Relaxed structures: ScHf3N2

One point defect at a time was put into ScHf3N2: N vacancy (next to 4 Hf and 2 Sc); N interstitial; H interstitial. The perfect cell has 36 atoms. Its lattice was held, and the atoms relaxed.

ScHf3N2 (P-3m1), relaxed in r2SCAN:
{"group": "P-3m1", "cell": {"a": 6.464, "c": 5.183}, "sites": [["Hf", "6i", 0.1672, 0.3345, 0.2397], ["N", "1a", 0, 0, 0], ["N", "3e", 0, 0.5, 0], ["Sc", "2d", "1/3", "2/3", 0.7556]]}

ScHf3N2 (P-3m1), relaxed in PBEsol:
{"group": "P-3m1", "cell": {"a": 6.411, "c": 5.154}, "sites": [["Hf", "6i", 0.167, 0.3341, 0.2393], ["N", "1a", 0, 0, 0], ["N", "3e", 0, 0.5, 0], ["Sc", "2d", "1/3", "2/3", 0.7567]]}

ScHf3N2 (P-3m1), relaxed in r2SCAN+D3(BJ):
{"group": "P-3m1", "cell": {"a": 6.436, "c": 5.165}, "sites": [["Hf", "6i", 0.1672, 0.3344, 0.7591], ["N", "1a", 0, 0, 0], ["N", "3e", 0, 0.5, 0], ["Sc", "2d", "1/3", "2/3", 0.2449]]}

A neutral N vacancy (next to 4 Hf and 2 Sc) in ScHf3N2 (P-3m1), 36-atom cell, relaxed in r2SCAN:
{"group": "P-1", "cell": {"a": 8.285, "b": 8.285, "c": 8.285, "alpha": 85.01, "beta": 85.01, "gamma": 85.01}, "sites": [["Hf", "2i", 0.0798, 0.9122, 0.2461], ["Hf", "2i", 0.0853, 0.2552, 0.4219], ["Hf", "2i", 0.0881, 0.7514, 0.9202], ["Hf", "2i", 0.2456, 0.4196, 0.0898], ["Hf", "2i", 0.2476, 0.5802, 0.4114], ["Hf", "2i", 0.2479, 0.0798, 0.9124], ["Hf", "2i", 0.4141, 0.245, 0.5812], ["Hf", "2i", 0.4175, 0.5908, 0.745], ["Hf", "2i", 0.4214, 0.0888, 0.2522], ["N", "1a", 0, 0, 0], ["N", "1f", 0.5, 0, 0.5], ["N", "1g", 0, 0.5, 0.5], ["N", "2i", 0.1638, 0.6687, 0.1671], ["N", "2i", 0.1658, 0.166, 0.6673], ["N", "2i", 0.3299, 0.3306, 0.3379], ["N", "2i", 0.33, 0.8354, 0.8311], ["Sc", "2i", 0.082, 0.4157, 0.7484], ["Sc", "2i", 0.2527, 0.919, 0.584], ["Sc", "2i", 0.4142, 0.7481, 0.0806]]}

A neutral N vacancy (next to 4 Hf and 2 Sc) in ScHf3N2 (P-3m1), 36-atom cell, relaxed in PBEsol:
{"group": "P-1", "cell": {"a": 8.226, "b": 8.226, "c": 8.226, "alpha": 84.9, "beta": 84.9, "gamma": 84.9}, "sites": [["Hf", "2i", 0.0796, 0.9123, 0.2458], ["Hf", "2i", 0.086, 0.255, 0.4216], ["Hf", "2i", 0.0876, 0.7519, 0.9204], ["Hf", "2i", 0.2458, 0.4192, 0.0898], ["Hf", "2i", 0.2474, 0.5799, 0.4114], ["Hf", "2i", 0.2475, 0.0796, 0.9125], ["Hf", "2i", 0.4139, 0.2449, 0.5808], ["Hf", "2i", 0.4176, 0.5905, 0.7453], ["Hf", "2i", 0.4214, 0.0889, 0.2522], ["N", "1a", 0, 0, 0], ["N", "1f", 0.5, 0, 0.5], ["N", "1g", 0, 0.5, 0.5], ["N", "2i", 0.1641, 0.6681, 0.1671], ["N", "2i", 0.1659, 0.1662, 0.6672], ["N", "2i", 0.3302, 0.8346, 0.8312], ["N", "2i", 0.3307, 0.3312, 0.3371], ["Sc", "2i", 0.0816, 0.4151, 0.748], ["Sc", "2i", 0.2528, 0.9194, 0.5846], ["Sc", "2i", 0.4141, 0.7472, 0.0803]]}

A neutral N vacancy (next to 4 Hf and 2 Sc) in ScHf3N2 (P-3m1), 36-atom cell, relaxed in r2SCAN+D3(BJ):
{"group": "P-1", "cell": {"a": 8.252, "b": 8.252, "c": 8.252, "alpha": 84.98, "beta": 84.98, "gamma": 84.98}, "sites": [["Hf", "2i", 0.0803, 0.9126, 0.2487], ["Hf", "2i", 0.0871, 0.7517, 0.9197], ["Hf", "2i", 0.0893, 0.2458, 0.4193], ["Hf", "2i", 0.2464, 0.08, 0.9126], ["Hf", "2i", 0.2518, 0.421, 0.0885], ["Hf", "2i", 0.2551, 0.5828, 0.4098], ["Hf", "2i", 0.4117, 0.2479, 0.5805], ["Hf", "2i", 0.4184, 0.5854, 0.7545], ["Hf", "2i", 0.4215, 0.0852, 0.2548], ["N", "1a", 0, 0, 0], ["N", "1e", 0.5, 0.5, 0], ["N", "1f", 0.5, 0, 0.5], ["N", "2i", 0.1669, 0.1638, 0.6687], ["N", "2i", 0.1688, 0.6701, 0.1647], ["N", "2i", 0.3327, 0.8342, 0.8339], ["N", "2i", 0.3379, 0.3301, 0.3307], ["Sc", "2i", 0.0806, 0.4145, 0.7478], ["Sc", "2i", 0.2514, 0.9179, 0.5841], ["Sc", "2i", 0.4161, 0.7475, 0.0811]]}

A neutral N interstitial in ScHf3N2 (P-3m1), 36-atom cell, relaxed in r2SCAN:
37
Lattice="6.4636 0 5.1828 -3.2318 5.5976 5.1828 -3.2318 -5.5976 5.1828" pbc="T T T"
N -1.572 2.774 2.628
Hf -1.583 -0.971 4.001
Hf 1.651 -0.957 3.978
Hf -0.012 1.883 3.954
N -1.575 -2.837 5.209
N -3.188 -0.025 5.219
N 0.04 -0.017 5.228
N 3.275 -0.012 5.204
N 1.66 2.774 5.219
N -3.188 5.573 5.219
N -1.571 2.773 5.343
Hf -1.56 -4.707 6.428
Hf 1.661 0.928 6.436
Sc -3.211 -1.908 6.485
Hf 0.038 -1.906 6.46
Sc 3.272 -1.884 6.492
Hf -1.583 0.901 6.486
Hf 4.874 0.979 6.486
Hf -3.192 3.716 6.49
Sc 0.051 3.706 6.52
Sc 0.036 -3.756 9.101
Hf 3.279 -3.766 9.132
Hf -4.787 -1.029 9.135
Hf 1.67 -0.951 9.136
Sc -3.185 1.834 9.129
Sc 3.298 1.858 9.136
Hf -1.573 -0.978 9.186
Hf 0.05 1.856 9.161
Hf 1.647 4.656 9.193
N 1.658 -2.823 10.279
N -3.188 -0.038 10.418
N 0.048 -0.033 10.394
N -1.572 2.774 10.402
N 1.662 2.787 10.413
Hf -1.564 0.907 11.643
Hf 1.67 0.921 11.621
Hf 0.1 -1.933 11.667

A neutral N interstitial in ScHf3N2 (P-3m1), 36-atom cell, relaxed in PBEsol:
37
Lattice="6.4108 0 5.1542 -3.2054 5.5519 5.1542 -3.2054 -5.5519 5.1542" pbc="T T T"
N -1.559 2.751 2.613
Hf -0.01 1.863 3.941
Hf -1.569 -0.962 3.979
Hf 1.639 -0.949 3.96
N -1.562 -2.813 5.181
N -3.162 -0.025 5.191
N 0.037 -0.017 5.197
N 3.248 -0.009 5.179
N 1.646 2.751 5.191
N -3.162 5.527 5.191
N -1.557 2.752 5.311
Hf -1.547 -4.665 6.395
Sc -3.188 -1.895 6.442
Hf 0.039 -1.89 6.421
Sc 3.245 -1.866 6.448
Hf -1.568 0.891 6.447
Hf 1.645 0.915 6.403
Hf 4.839 0.966 6.441
Hf -3.17 3.687 6.449
Sc 0.054 3.677 6.475
Sc 0.033 -3.726 9.06
Hf 3.257 -3.737 9.086
Hf -4.752 -1.016 9.094
Hf -1.559 -0.965 9.132
Hf 1.655 -0.94 9.089
Sc -3.158 1.817 9.087
Hf 0.048 1.84 9.115
Sc 3.274 1.845 9.094
Hf 1.633 4.615 9.14
N 1.644 -2.802 10.225
N 0.049 -0.033 10.338
N -1.559 2.751 10.345
N -3.162 -0.041 10.357
N 1.649 2.763 10.355
Hf 0.096 -1.913 11.594
Hf -1.552 0.899 11.575
Hf 1.656 0.912 11.556

A neutral N interstitial in ScHf3N2 (P-3m1), 36-atom cell, relaxed in r2SCAN+D3(BJ):
37
Lattice="6.4364 0 5.1648 -3.2182 5.574 5.1648 -3.2182 -5.574 5.1648" pbc="T T T"
N -1.566 2.762 2.619
Hf -0.009 1.873 3.939
Hf -1.576 -0.969 3.981
Hf 1.644 -0.953 3.96
N -1.569 -2.826 5.192
N -3.175 -0.025 5.201
N 0.038 -0.018 5.209
N 3.261 -0.011 5.186
N 1.653 2.762 5.201
N -3.175 5.549 5.201
N -1.564 2.762 5.324
Hf -1.552 -4.687 6.414
Hf 0.037 -1.897 6.444
Hf 1.652 0.922 6.421
Sc -3.196 -1.9 6.463
Sc 3.258 -1.875 6.471
Hf -1.576 0.897 6.469
Hf 4.853 0.971 6.465
Hf -3.179 3.701 6.472
Sc 0.052 3.69 6.499
Hf 3.266 -3.751 9.095
Sc 0.035 -3.74 9.068
Hf -4.766 -1.021 9.102
Hf -1.565 -0.972 9.147
Hf 1.663 -0.947 9.098
Sc -3.171 1.825 9.097
Hf 0.05 1.847 9.124
Sc 3.283 1.85 9.105
Hf 1.639 4.637 9.153
N 1.651 -2.812 10.243
N -3.174 -0.039 10.381
N 0.049 -0.032 10.358
N -1.566 2.762 10.366
N 1.656 2.776 10.375
Hf 0.096 -1.923 11.629
Hf -1.557 0.903 11.607
Hf 1.663 0.919 11.587

A neutral H interstitial in ScHf3N2 (P-3m1), 36-atom cell, relaxed in r2SCAN:
{"group": "R3", "cell": {"a": 11.195, "c": 15.548}, "sites": [["H", "3a", 0, 0, 0.8709], ["Hf", "9b", 0.0005, 0.1662, 0.25], ["Hf", "9b", 0.0006, 0.502, 0.0762], ["Hf", "9b", 0.1661, 0.8324, 0.7429], ["Hf", "9b", 0.1663, 0.4995, 0.5841], ["Hf", "9b", 0.1663, 0.8328, 0.0764], ["Hf", "9b", 0.1663, 0.0006, 0.5832], ["N", "9b", 0.0002, 0.8346, 0.9964], ["N", "9b", 0.0003, 0.8338, 0.6635], ["N", "9b", 0.0021, 0.3336, 0.3299], ["N", "9b", 0.1667, 0.1662, 0.3299], ["Sc", "3a", 0, 0, 0.0799], ["Sc", "3a", 0, 0, 0.4116], ["Sc", "3a", 0, 0, 0.7444], ["Sc", "9b", 0.0003, 0.6673, 0.9146]]}

A neutral H interstitial in ScHf3N2 (P-3m1), 36-atom cell, relaxed in PBEsol:
{"group": "R3", "cell": {"a": 11.104, "c": 15.463}, "sites": [["H", "3a", 0, 0, 0.8696], ["Hf", "9b", 0, 0.167, 0.9177], ["Hf", "9b", 0.0005, 0.1665, 0.2501], ["Hf", "9b", 0.0006, 0.5019, 0.076], ["Hf", "9b", 0.1664, 0.833, 0.0763], ["Hf", "9b", 0.1665, 0.0006, 0.5833], ["Hf", "9b", 0.1665, 0.8326, 0.7428], ["N", "9b", 0.0001, 0.8343, 0.9966], ["N", "9b", 0.0003, 0.8338, 0.6635], ["N", "9b", 0.0021, 0.3336, 0.3299], ["N", "9b", 0.1667, 0.1662, 0.3298], ["Sc", "3a", 0, 0, 0.0794], ["Sc", "3a", 0, 0, 0.4112], ["Sc", "3a", 0, 0, 0.7437], ["Sc", "9b", 0.0003, 0.6673, 0.9151]]}

A neutral H interstitial in ScHf3N2 (P-3m1), 36-atom cell, relaxed in r2SCAN+D3(BJ):
{"group": "R3", "cell": {"a": 11.148, "c": 15.494}, "sites": [["H", "3a", 0, 0, 0.5374], ["Hf", "9b", 0.0006, 0.1663, 0.9163], ["Hf", "9b", 0.0006, 0.502, 0.7432], ["Hf", "9b", 0.1662, 0.8324, 0.41], ["Hf", "9b", 0.1662, 0.4994, 0.2504], ["Hf", "9b", 0.1663, 0.0006, 0.2495], ["Hf", "9b", 0.1663, 0.8328, 0.7434], ["N", "9b", 0.0002, 0.8346, 0.6631], ["N", "9b", 0.0003, 0.8338, 0.3302], ["N", "9b", 0.0022, 0.3336, 0.9966], ["N", "9b", 0.1667, 0.1662, 0.9965], ["Sc", "3a", 0, 0, 0.0783], ["Sc", "3a", 0, 0, 0.4111], ["Sc", "3a", 0, 0, 0.7467], ["Sc", "9b", 0.0003, 0.6674, 0.5812]]}
